Magnetic moments of Y3Ni2Si3 (Cmcm)

The starting structure is that of Y3Pd2Si3 (Cmcm), with Pd replaced by Ni.

VASP relaxed the atoms and the lattice in PBE, with PBE PAW potentials (Si, Ni_pv, Y_sv), a 520 eV cutoff, Gaussian smearing of 0.1 eV and 7×7×2 k-points along the computed cell's own vectors. The spins are collinear and spin–orbit coupling is left out, so no moment has an orbital part. An atom's moment is the part within a sphere round it, so the atoms' moments needn't add up to the cell's.

Computing times, on virtual CPUs of a shared Intel Xeon server
Method | k-points | Work | Runs | Total CPU time
PBE (VASP) | 7×7×2 | 1 cell of 16 atoms, relaxed | 4 | 4.2 h
A total includes any relaxation, mostly from another method's geometry, and further runs for band edges, spin states, other properties or references, whose cells and meshes can differ.

The PBE formation energy is against the pure elements, each relaxed by the same method, and has no fitted corrections. In a test on known compounds, such values lay typically 0.05 eV per atom from measured enthalpies, and over 0.18 in one case of ten. It doesn't show whether the crystal is stable against other compounds.

Net spin moment of the 16-atom cell: PBE gives 0.00 μB
Formation energy: PBE gives −0.839 eV/atom
Volume: PBE gives 18.25 Å³ per atom

In PBE the state given has no atom with a moment of 0.1 μB or more, and no gap or one of under 0.1 eV. Its spins started with sizes of 1.5 μB on Ni. The crystal was first relaxed from a start with parallel spins, and two other patterns of signs were then tried at that geometry. Both ended with much the same moments as the first. An order that wasn't tried may lie lower. The relaxation kept the symmetry of the atoms and their starting spins. Any distortions of under 0.02 Å were then averaged out.

The crystal is orthorhombic (Cmcm). Its 16-atom cell in POSCAR format:
Y3Ni2Si3
1.0
2.0721 -5.0799 0
2.0721 5.0799 0
0 0 13.8718
Si Ni Y
6 4 6
Direct
0.328 0.672 0.25
0.672 0.328 0.75
0.38 0.62 0.5379
0.62 0.38 0.4621
0.62 0.38 0.0379
0.38 0.62 0.9621
0.7967 0.2033 0.5958
0.2033 0.7967 0.4042
0.2033 0.7967 0.0958
0.7967 0.2033 0.9042
0.9115 0.0885 0.3901
0.0885 0.9115 0.6099
0.3709 0.6291 0.75
0.6291 0.3709 0.25
0.9115 0.0885 0.1099
0.0885 0.9115 0.8901

Spin moments in μB, in the same order of atoms:
PBE: 0.00 0.00 0.00 0.00 0.00 0.00 0.00 0.00 0.00 0.00 0.00 0.00 0.00 0.00 0.00 0.00